Computed properties of Fe8S4TeSe3 (I4mm)

Fe8S4TeSe3 was modelled from Fe2SSe (Pm) by replacing 25% of the Se by Te in an ordered pattern.

The geometry is from r2SCAN+D3(BJ) (VASP, 450 eV cutoff) under symmetry constraints. Single-point runs followed with r2SCAN-L (VASP). Values from rev-vdW-DF2 (VASP) follow a separate relaxation.

Computing times, on virtual CPUs of a shared Intel Xeon server
Method | k-points | One run
r2SCAN+D3(BJ) (VASP) | 7×7×7 | not given
r2SCAN+D3(BJ) (GPAW) | 7×7×7 | 18 min on 8 CPUs
rev-vdW-DF2 (VASP) | 7×7×7 | not given
r2SCAN-L (VASP) | 7×7×7 | not given
PBEsol+DMFT (w2dynamics) | 6×6×6 | not given
One run is the wall time to compute the 16-atom cell from scratch, at fixed geometry with those k-points, plus any analysis of its bands, orbitals and charges, which differs between methods. DMFT's k-points and times are for primitive cells, which can have fewer atoms, and one run covers its bands and all the iterations of its loop.

The properties listed below are for a state with no moment on Fe. Bulk Fe8S4TeSe3 was computed without spin, since parallel spins gain little or nothing in it. At its relaxed geometry under rev-vdW-DF2, an antiparallel start keeps its moments and ends about 5 meV per magnetic atom lower, which may be the k-mesh's error, so whether it is magnetic is left open. The formation energy's elemental references include the S8 molecule. r2SCAN-L is an orbital-free form of r2SCAN, which takes the density's Laplacian in place of the kinetic energy density. The density of states is a broadened average over interpolated bands, and can be 20% or more from the value at the Fermi level itself.

data_Fe8S4TeSe3
_symmetry_space_group_name_H-M 'I4mm'
_symmetry_Int_Tables_number 107
_cell_length_a 7.241
_cell_length_b 7.241
_cell_length_c 10.615
_cell_angle_alpha 90
_cell_angle_beta 90
_cell_angle_gamma 90
loop_
_atom_site_label
_atom_site_fract_x
_atom_site_fract_y
_atom_site_fract_z
S1 0.2497 0.2497 0.3914
Fe1 0 0.2531 0.9967
Fe2 0 0.2493 0.4986
Te1 0 0 0.1503
Se1 0 0.5 0.1303
Se2 0 0 0.6314

Formation energy (eV/atom): r2SCAN+D3(BJ) gives −0.188, rev-vdW-DF2 gives −0.421
Volume per atom (Å³): r2SCAN+D3(BJ) gives 17.39, rev-vdW-DF2 gives 17.48
Density of states within 0.4 eV of E_F (states/eV per atom): r2SCAN+D3(BJ) gives 0.65, rev-vdW-DF2 gives 0.77, r2SCAN-L gives 0.71

It has no band gap in r2SCAN+D3(BJ), and the states at the Fermi level are mainly Fe d. Dynamical mean-field theory (PBEsol+DMFT in w2dynamics; U = 6.6 eV and J = 0.82 eV on Fe d; a static U of 3 eV on S p and 3 eV on Se p and 2 eV on Te p) describes the paramagnet at 600 K. Such results depend on U and J, and some true Mott insulators stay metals. The paramagnet is a Fermi liquid. It has a mass enhancement of 1.6 and no large unscreened d moment.